Relaxed structures: Mo2SSe3

In a sheet of Mo2SSe3, every Mo atom was replaced by Zr or W. Each began in the structure of Mo2SSe3, and the atoms and the in-plane lattice relaxed within its symmetry.

A sheet of Zr2SSe3, held on the lattice of Mo2SSe3, relaxed in PBEsol (GPAW):
6
Lattice="3.235 0 0 0 5.599 0 0 0 16.3959" pbc="T T F"
Se 0 1.833 6.331
S 1.618 4.672 6.523
Zr 0 3.672 8.094
Zr 1.618 0.855 8.218
Se 0 1.976 10.047
Se 1.618 4.721 10.072
